Ba2LaRu6Sb6 (Fmmm)

Ba2LaRu6Sb6 was derived from BaPd2Sb2 (I4/mmm) by replacing Pd by Ru, then replacing 33.3% of the Ba by La in an ordered pattern.

VASP relaxed the cell in r2SCAN, with PBE PAW potentials (Ru_pv, Sb, Ba_sv_GW, La), a 520 eV cutoff, Gaussian smearing of 0.1 eV. A copy was also relaxed with PBEsol (Quantum ESPRESSO) and the machine-learned potential PET-OMAD-S.

Computing times, on virtual CPUs of a shared Intel Xeon server
Method | k-points | One run
r2SCAN (VASP) | 6×6×6 | not given
PBEsol (Quantum ESPRESSO) | 6×6×6 | 4.6 min on 16 CPUs
TM (VASP) | 6×6×6 | not given
PET-OMAD-S | n/a | under 1 s on 1 CPU
One run is the wall time to compute the 15-atom cell from scratch, at fixed geometry with those k-points, plus any analysis of its bands, orbitals and charges, which differs between methods.

The density of states is a broadened average over interpolated bands, and can be 20% or more from the value at the Fermi level itself.

Property | r2SCAN | PBEsol | PET-OMAD-S
Formation energy (eV/atom) | −0.538 | −0.413 | −0.412
Volume per atom (Å³) | 23.35 | 22.62 | 22.62
Bulk modulus (GPa) | n/a | n/a | 88
Density of states within 0.4 eV of E_F (states/eV per atom) | 0.45 | 0.50 | n/a

It has no band gap in r2SCAN, and the states at the Fermi level are mainly Ru d.

At 0 K, PET-OMAD-S finds a vibration that is very soft or unstable. Its r2SCAN energy of mixing from BaRu2Sb2 and LaRu2Sb2 in the I4/mmm structure is +22 meV/atom.

data_Ba2LaRu6Sb6
_symmetry_space_group_name_H-M 'Fmmm'
_symmetry_Int_Tables_number 69
_cell_length_a 6.342
_cell_length_b 11.598
_cell_length_c 19.05
_cell_angle_alpha 90
_cell_angle_beta 90
_cell_angle_gamma 90
loop_
_atom_site_label
_atom_site_fract_x
_atom_site_fract_y
_atom_site_fract_z
Ru1 0.25 0.25 0.0808
Ru2 0.25 0.25 0.25
Sb1 0 0.3651 0
Sb2 0 0.1416 0.1646
La1 0 0 0
Ba1 0 0 0.3324